Relaxed structures: HfZrTaS6

One point defect at a time was put into a sheet of HfZrTaS6: S vacancy (next to 1 Hf and 2 Ta); S vacancy (next to 1 Hf and 2 Zr). The perfect cell has 27 atoms. Its lattice was held, and the atoms relaxed.

A sheet of HfZrTaS6, relaxed in PBE (VASP):
27
Lattice="2.0047 -10.4626 0 8.0935 6.9741 0 0 0 16.0194" pbc="T T F"
S 2.775 -8.507 6.516
S 5.317 -6.212 6.547
S 2.107 -5.02 6.516
S 8.062 -3.879 6.514
S 4.649 -2.725 6.547
S 1.438 -1.532 6.516
S 7.393 -0.391 6.514
S 3.981 0.763 6.547
S 6.725 3.096 6.514
Ta 4.694 -8.139 8.016
Zr 1.356 -6.971 8.024
Hf 7.386 -5.816 7.996
Ta 4.026 -4.652 8.016
Zr 0.688 -3.484 8.024
Hf 6.718 -2.328 7.996
Ta 3.358 -1.164 8.016
Zr 0.02 0.004 8.024
Hf 6.049 1.159 7.996
S 3.433 -6.573 9.497
S 5.993 -4.275 9.482
S 2.765 -3.086 9.497
S 8.727 -1.944 9.513
S 5.325 -0.787 9.482
S 2.097 0.402 9.497
S 8.058 1.544 9.513
S 4.657 2.7 9.482
S 7.39 5.032 9.513

A neutral S vacancy (next to 1 Hf and 2 Ta) in a sheet of HfZrTaS6, 27-atom cell, relaxed in PBE (VASP):
26
Lattice="2.0047 -10.4626 0 8.0935 6.9741 0 0 0 16.0194" pbc="T T F"
S 2.082 -5.024 6.449
S 2.849 -8.472 6.505
S 5.307 -6.201 6.529
S 8.066 -3.878 6.476
S 4.644 -2.739 6.529
S 1.52 -1.537 6.505
S 7.326 -0.343 6.535
S 6.681 3.027 6.535
Zr 1.382 -6.939 7.964
Hf 7.39 -5.798 7.973
Ta 3.957 -4.665 8.016
Zr 0.724 -3.504 7.964
Hf 6.728 -2.344 7.973
Zr 0.056 0.011 7.975
Ta 4.474 -7.764 8.164
Ta 3.292 -1.594 8.164
Hf 6.316 1.21 8.194
S 2.249 0.431 9.23
S 5.269 -0.774 9.376
S 4.609 2.667 9.376
S 6.009 -4.272 9.461
S 8.747 -1.961 9.459
S 7.403 5.055 9.459
S 8.16 1.563 9.636
S 3.293 -6.448 9.664
S 2.681 -3.254 9.664

A neutral S vacancy (next to 1 Hf and 2 Zr) in a sheet of HfZrTaS6, 27-atom cell, relaxed in PBE (VASP):
26
Lattice="2.0047 -10.4626 0 8.0935 6.9741 0 0 0 16.0194" pbc="T T F"
S 2.808 -8.618 6.392
S 1.428 -1.417 6.392
S 3.816 0.731 6.362
S 5.322 -6.213 6.611
S 2.094 -5.022 6.571
S 8.052 -3.881 6.582
S 4.654 -2.722 6.611
S 7.422 -0.295 6.644
S 6.787 3.018 6.644
Hf 5.661 1.085 7.819
Zr 1.596 -7.159 7.85
Zr 0.841 -3.22 7.85
Hf 6.732 -2.282 8.037
Hf 5.412 4.609 8.037
Ta 4.064 -4.645 8.068
Ta 3.276 -1.067 8.054
Zr 0.058 0.011 8.084
Ta 2.649 2.202 8.054
S 3.408 -6.568 9.505
S 6.011 -4.272 9.509
S 2.743 -3.1 9.505
S 8.753 -1.855 9.518
S 5.323 -0.743 9.489
S 4.671 2.658 9.489
S 7.448 4.959 9.518
S 2.074 0.397 9.603
